Relaxed structures: Zn4S3Se

Films of Zn4S3Se with (11-20) faces were cut to different thicknesses. Each has the bulk's composition, and bare surfaces. The in-plane lattice was held at the bulk's, and all atoms relaxed.

Zn4S3Se (P3m1), relaxed in LDA (VASP):
{"group": "P3m1", "cell": {"a": 3.791, "c": 12.47}, "sites": [["S", "1a", 0, 0, 0.9376], ["S", "1c", "2/3", "1/3", 0.1824], ["S", "1c", "2/3", "1/3", 0.6929], ["Se", "1a", 0, 0, 0.4356], ["Zn", "1a", 0, 0, 0.2418], ["Zn", "1a", 0, 0, 0.7529], ["Zn", "1c", "2/3", "1/3", 0.5092], ["Zn", "1c", "2/3", "1/3", 0.9976]]}

The (11-20) surface of Zn4S3Se (P3m1), 3.8 Å film, relaxed in LDA (VASP):
16
Lattice="12.47 0 0 0 6.5669 0 0 0 14.8957" pbc="T T F"
Se 7.126 3.27 6.189
S 0.897 3.357 6.408
S 4 5.434 6.406
S 10.267 5.445 6.405
Zn 2.987 3.588 7.142
Zn 9.276 3.566 7.09
Zn 6.089 5.159 7.143
Zn 12.356 5.204 7.139
Zn 2.987 0.304 7.754
Zn 9.276 0.282 7.805
Zn 6.089 1.875 7.753
Zn 12.356 1.921 7.756
S 0.897 0.074 8.488
S 4 2.151 8.489
S 10.267 2.162 8.491
Se 7.126 6.554 8.707

The (11-20) surface of Zn4S3Se (P3m1), 5.7 Å film, relaxed in LDA (VASP):
24
Lattice="12.47 0 0 0 6.5669 0 0 0 16.7914" pbc="T T F"
Se 7.057 3.116 6.251
S 0.824 3.187 6.423
S 3.888 5.57 6.414
S 10.23 5.574 6.418
Zn 6.023 5.128 6.826
Zn 2.943 3.622 6.909
Zn 9.254 3.628 6.885
Zn 12.35 5.139 6.907
S 0.871 0.008 8.396
Zn 0.121 2.224 8.396
S 3.954 2.2 8.396
S 10.245 2.21 8.396
Zn 6.295 2.281 8.396
Zn 3.222 6.543 8.396
Zn 9.568 6.544 8.396
Se 7.112 6.561 8.396
Zn 2.943 3.622 9.882
Zn 9.254 3.628 9.907
Zn 12.35 5.139 9.885
Zn 6.023 5.128 9.966
S 0.824 3.187 10.369
S 3.888 5.57 10.377
S 10.23 5.574 10.373
Se 7.057 3.116 10.541

The (11-20) surface of Zn4S3Se (P3m1), 7.6 Å film, relaxed in LDA (VASP):
32
Lattice="12.47 0 0 0 6.5669 0 0 0 18.6872" pbc="T T F"
Se 7.061 3.153 6.167
S 0.808 3.219 6.414
S 3.881 5.537 6.417
S 10.218 5.54 6.429
Zn 6.007 5.107 6.89
Zn 2.904 3.628 6.995
Zn 9.22 3.619 6.956
Zn 12.319 5.134 7.007
Zn 6.236 2.243 8.222
Zn 3.18 -0.001 8.319
Zn 9.513 0 8.324
Zn 0.087 2.199 8.311
S 0.852 0.007 8.439
S 3.925 2.2 8.419
S 10.234 2.202 8.416
Se 7.081 6.56 8.422
S 0.852 3.291 10.248
Se 7.081 3.276 10.265
S 3.925 5.483 10.268
S 10.234 5.486 10.271
Zn 3.18 3.283 10.368
Zn 9.513 3.283 10.363
Zn 0.087 5.483 10.376
Zn 6.236 5.526 10.465
Zn 2.904 0.345 11.692
Zn 9.22 0.335 11.731
Zn 12.319 1.85 11.681
Zn 6.007 1.823 11.797
S 3.881 2.254 12.27
S 10.218 2.256 12.258
S 0.808 6.503 12.273
Se 7.061 6.436 12.52

The (11-20) surface of Zn4S3Se (P3m1), 9.5 Å film, relaxed in LDA (VASP):
40
Lattice="12.47 0 0 0 6.5669 0 0 0 20.5829" pbc="T T F"
Se 7.046 3.136 6.173
S 0.786 3.207 6.443
S 3.852 5.542 6.428
S 10.202 5.546 6.443
Zn 5.987 5.103 6.834
Zn 9.206 3.621 6.948
Zn 2.887 3.626 6.991
Zn 12.304 5.132 6.998
Zn 6.228 2.248 8.249
Se 7.079 0.002 8.334
S 0.843 0.021 8.414
Zn 0.071 2.209 8.363
S 3.918 2.187 8.404
S 10.22 2.193 8.405
Zn 3.167 6.556 8.353
Zn 9.508 6.556 8.36
S 0.836 3.276 10.291
Zn 3.16 3.286 10.291
Se 7.063 3.261 10.291
Zn 9.49 3.298 10.291
Zn 0.091 5.477 10.291
S 3.891 5.49 10.291
Zn 6.194 5.501 10.291
S 10.241 5.492 10.291
S 0.843 0.021 12.169
Se 7.079 0.002 12.249
Zn 0.071 2.209 12.22
S 3.918 2.187 12.179
S 10.22 2.193 12.178
Zn 3.167 6.556 12.23
Zn 9.508 6.556 12.223
Zn 6.228 2.248 12.334
Zn 2.887 3.626 13.592
Zn 9.206 3.621 13.635
Zn 12.304 5.132 13.585
Zn 5.987 5.103 13.749
S 0.786 3.207 14.14
S 10.202 5.546 14.14
S 3.852 5.542 14.155
Se 7.046 3.136 14.409
